Relaxed structures: AlCu

Films of AlCu with (100) faces were cut to different thicknesses. Each has the bulk's composition, and bare surfaces. The in-plane lattice was held at the bulk's, and all atoms relaxed.

The (100) surface of AlCu (C2/m), 3.9 Å film, relaxed in PBEsol:
8
Lattice="4.0556 0 0 0 6.8334 0 0 0 15.7612" pbc="T T F"
Cu 0 2.267 6.609
Al 2.028 0.962 6.678
Al 0 4.599 7.242
Cu 2.028 3.317 7.821
Cu 0 0.105 7.94
Al 2.028 5.656 8.519
Al 0 2.46 9.083
Cu 2.028 1.156 9.152

The (100) surface of AlCu (C2/m), 8.8 Å film, relaxed in PBEsol:
18
Lattice="4.0556 0 0 0 6.8334 0 0 0 20.6702" pbc="T T F"
Cu 0 2.263 6.665
Al 2.028 0.929 6.801
Al 0 4.645 7.109
Cu 2.028 3.298 7.686
Cu 0 0.096 7.895
Al 2.028 5.523 8.736
Al 0 2.578 9.152
Cu 2.028 1.109 9.366
Al 0 0.005 10.335
Cu 2.028 3.422 10.335
Cu 2.028 5.735 11.304
Al 0 4.266 11.518
Al 2.028 1.322 11.935
Cu 0 6.748 12.775
Cu 2.028 3.546 12.984
Al 0 2.199 13.561
Al 2.028 5.915 13.869
Cu 0 4.581 14.005

The (100) surface of AlCu (C2/m), 13.7 Å film, relaxed in PBEsol:
28
Lattice="4.0556 0 0 0 6.8334 0 0 0 25.5793" pbc="T T F"
Cu 0 2.242 6.692
Al 2.028 0.917 6.801
Al 0 4.619 7.144
Cu 2.028 3.278 7.718
Cu 0 0.074 7.882
Al 2.028 5.525 8.732
Al 0 2.555 9.194
Cu 2.028 1.099 9.355
Cu 2.028 3.45 10.311
Al 0 6.797 10.311
Cu 2.028 5.742 11.364
Al 0 4.235 11.551
Al 2.028 1.35 11.874
Cu 0 6.69 12.708
Cu 2.028 3.577 12.871
Al 0 2.083 13.705
Al 2.028 6.031 14.028
Cu 0 4.524 14.216
Al 2.028 3.47 15.268
Cu 0 6.816 15.268
Cu 0 2.334 16.224
Al 2.028 0.878 16.385
Al 0 4.742 16.847
Cu 2.028 3.359 17.697
Cu 0 0.155 17.861
Al 2.028 5.648 18.435
Al 0 2.516 18.778
Cu 2.028 1.191 18.888

The (100) surface of AlCu (C2/m), 18.7 Å film, relaxed in PBEsol:
38
Lattice="4.0556 0 0 0 6.8334 0 0 0 30.4884" pbc="T T F"
Cu 0 2.253 6.686
Al 2.028 0.929 6.808
Al 0 4.632 7.138
Cu 2.028 3.29 7.713
Cu 0 0.084 7.885
Al 2.028 5.532 8.739
Al 0 2.56 9.184
Cu 2.028 1.104 9.354
Cu 2.028 3.456 10.302
Al 0 6.803 10.316
Cu 2.028 5.741 11.377
Al 0 4.229 11.556
Al 2.028 1.352 11.87
Cu 0 6.697 12.713
Cu 2.028 3.57 12.868
Al 0 2.093 13.696
Al 2.028 6.04 14.042
Cu 0 4.527 14.202
Cu 0 0.011 15.244
Al 2.028 3.428 15.244
Cu 0 2.328 16.287
Al 2.028 0.816 16.446
Al 0 4.762 16.792
Cu 2.028 3.285 17.62
Cu 0 0.158 17.775
Al 2.028 5.503 18.618
Al 0 2.626 18.933
Cu 2.028 1.114 19.112
Al 0 0.053 20.172
Cu 2.028 3.399 20.186
Cu 2.028 5.751 21.134
Al 0 4.295 21.305
Al 2.028 1.324 21.75
Cu 0 6.771 22.603
Cu 2.028 3.565 22.775
Al 0 2.223 23.351
Al 2.028 5.927 23.681
Cu 0 4.602 23.802
